Tetragonal Nb5Au3 from first principles

This crystal was modelled from Ti5Cu3 (P4/mmm) by replacing Cu by Au, then replacing Ti by Nb.

How was it computed?
PBEsol: plane-wave DFT (our DFT code), gave the structure
HSE06: hybrid DFT (our DFT code), relaxed for itself
r2SCAN: meta-GGA DFT (our DFT code), relaxed for itself

Computing times, on virtual CPUs of a shared AMD EPYC server
Method | k-points | One run
PBEsol (our DFT code) | 14×14×3 | 44 s on 1 CPU
MS1 (VASP) | 14×14×3 | not given
r2SCAN (our DFT code) | 14×14×3 | 35 s on 1 CPU
HSE06 (our DFT code) | 11×11×3 | 35 s on 8 CPUs
PBEsol+DMFT (w2dynamics) | 12×12×2 | not given
One run is the wall time to compute the 8-atom cell from scratch, at fixed geometry with those k-points, plus any analysis of its bands, orbitals and charges, which differs between methods. DMFT's k-points and times are for primitive cells, which can have fewer atoms, and one run covers its bands and all the iterations of its loop.

The cell's proportions changed by 23% as it relaxed. A machine-learned potential finds that this structure, once disturbed, distorts and gains at least 5 meV per atom. HSE06 tends to make a metal's bands too wide and its moments too large, so a GGA is often nearer to measurement. The density of states is a broadened average over interpolated bands, and can be 20% or more from the value at the Fermi level itself.

Where are the atoms?
Tetragonal, P4/mmm (No. 123), with a = 2.789 Å, c = 17.610 Å
Nb 1a (0, 0, 0), 2g (0, 0, 0.2462), 2h (1/2, 1/2, 0.3761)
Au 1b (0, 0, 1/2), 2h (1/2, 1/2, 0.1225)

What is known of its stability?
At 0 K, PBEsol finds almost no stiffness against one strain.

What does the calculation predict?
Property | PBEsol | HSE06 | r2SCAN
Formation energy (eV/atom) | −0.146 | −0.123 | −0.143
Volume per atom (Å³) | 17.12 | 17.45 | 17.56
Density of states at E_F (states/eV per atom) | 0.73 | 0.46 | 0.68
Highest phonon at Γ (cm⁻¹) | 238 | 250 | 237

It has no band gap in PBEsol, and the states at the Fermi level are mainly Nb d. It has none in HSE06 either. The machine-learned potential MACE-MPA-0 has no result, as it relaxes the crystal to another structure. Dynamical mean-field theory (PBEsol+DMFT in w2dynamics; U = 3 eV and J = 0.48 eV on Nb d) describes the paramagnet at 600 K. Such results depend on U and J. The paramagnet is a Fermi liquid. It has a mass enhancement of 1.1 and no large unscreened d moment.